Relaxed structures: C2H9N5O7

In C2H9N5O7, every O atom was replaced by S or Se. Each began in the structure of C2H9N5O7, and the atoms and the lattice relaxed within its symmetry.

C2H9N5O7 (P-1), relaxed in r2SCAN+D3(BJ) (doubtful):
{"group": "P-1", "cell": {"a": 3.611, "b": 9.04, "c": 12.552, "alpha": 109.19, "beta": 96.05, "gamma": 97.31}, "sites": [["C", "2i", 0.3867, 0.714, 0.928], ["C", "2i", 0.441, 0.6868, 0.8119], ["H", "2i", 0.06, 0.5757, 0.0906], ["H", "2i", 0.0703, 0.8748, 0.285], ["H", "2i", 0.1723, 0.0327, 0.7841], ["H", "2i", 0.2575, 0.6687, 0.4015], ["H", "2i", 0.2879, 0.9677, 0.5825], ["H", "2i", 0.3177, 0.2256, 0.8147], ["H", "2i", 0.3511, 0.6866, 0.5397], ["H", "2i", 0.3544, 0.2067, 0.5147], ["H", "2i", 0.4737, 0.1711, 0.0115], ["N", "2i", 0.1967, 0.6137, 0.9627], ["N", "2i", 0.2036, 0.1212, 0.7499], ["N", "2i", 0.2791, 0.5501, 0.7211], ["N", "2i", 0.3257, 0.1908, 0.2075], ["N", "2i", 0.3648, 0.746, 0.4826], ["O", "2i", 0.076, 0.4445, 0.7441], ["O", "2i", 0.1412, 0.8654, 0.5049], ["O", "2i", 0.2022, 0.6713, 0.0802], ["O", "2i", 0.2045, 0.2115, 0.2992], ["O", "2i", 0.234, 0.0606, 0.127], ["O", "2i", 0.3173, 0.5302, 0.62], ["O", "2i", 0.4485, 0.0934, 0.6693]]}

C2H9N5O7 (P-1), relaxed in rVV10:
{"group": "P-1", "cell": {"a": 3.631, "b": 9.123, "c": 12.653, "alpha": 109.11, "beta": 96.43, "gamma": 97.14}, "sites": [["C", "2i", 0.3847, 0.7164, 0.9287], ["C", "2i", 0.4376, 0.6904, 0.8131], ["H", "2i", 0.0627, 0.5753, 0.0913], ["H", "2i", 0.0741, 0.8719, 0.2849], ["H", "2i", 0.1703, 0.0339, 0.7834], ["H", "2i", 0.2576, 0.6652, 0.401], ["H", "2i", 0.2886, 0.9649, 0.5819], ["H", "2i", 0.3201, 0.2269, 0.8153], ["H", "2i", 0.3498, 0.2097, 0.5153], ["H", "2i", 0.3577, 0.6832, 0.5399], ["H", "2i", 0.4758, 0.1692, 0.0104], ["N", "2i", 0.1948, 0.615, 0.9622], ["N", "2i", 0.2016, 0.1233, 0.75], ["N", "2i", 0.2765, 0.5543, 0.7217], ["N", "2i", 0.3286, 0.1866, 0.2053], ["N", "2i", 0.3692, 0.7422, 0.4823], ["O", "2i", 0.069, 0.4474, 0.7436], ["O", "2i", 0.1415, 0.8622, 0.5052], ["O", "2i", 0.1989, 0.2071, 0.2964], ["O", "2i", 0.204, 0.6714, 0.081], ["O", "2i", 0.2429, 0.0549, 0.1246], ["O", "2i", 0.3177, 0.5347, 0.6201], ["O", "2i", 0.4472, 0.0953, 0.6682]]}

C2H9N5S7 (P-1), relaxed in rVV10:
{"group": "P-1", "cell": {"a": 4.19, "b": 11.303, "c": 14.147, "alpha": 67.53, "beta": 85.57, "gamma": 82.37}, "sites": [["C", "2i", 0.4563, 0.3034, 0.826], ["C", "2i", 0.4794, 0.722, 0.068], ["H", "2i", 0.0222, 0.3663, 0.3941], ["H", "2i", 0.0708, 0.0372, 0.3808], ["H", "2i", 0.113, 0.0188, 0.2048], ["H", "2i", 0.1163, 0.6764, 0.4804], ["H", "2i", 0.1881, 0.1722, 0.1503], ["H", "2i", 0.2855, 0.7299, 0.5581], ["H", "2i", 0.3714, 0.5487, 0.9178], ["H", "2i", 0.4767, 0.8238, 0.0172], ["H", "2i", 0.4882, 0.0522, 0.1773], ["N", "2i", 0.0697, 0.708, 0.5407], ["N", "2i", 0.2683, 0.0834, 0.2028], ["N", "2i", 0.2888, 0.2215, 0.8065], ["N", "2i", 0.4141, 0.6029, 0.255], ["N", "2i", 0.4248, 0.63, 0.04], ["S", "2i", 0.127, 0.0859, 0.8932], ["S", "2i", 0.2296, 0.1493, 0.4986], ["S", "2i", 0.2931, 0.1225, 0.348], ["S", "2i", 0.309, 0.6709, 0.9174], ["S", "2i", 0.3351, 0.4497, 0.2654], ["S", "2i", 0.3479, 0.2159, 0.6834], ["S", "2i", 0.4597, 0.4161, 0.6245]]}
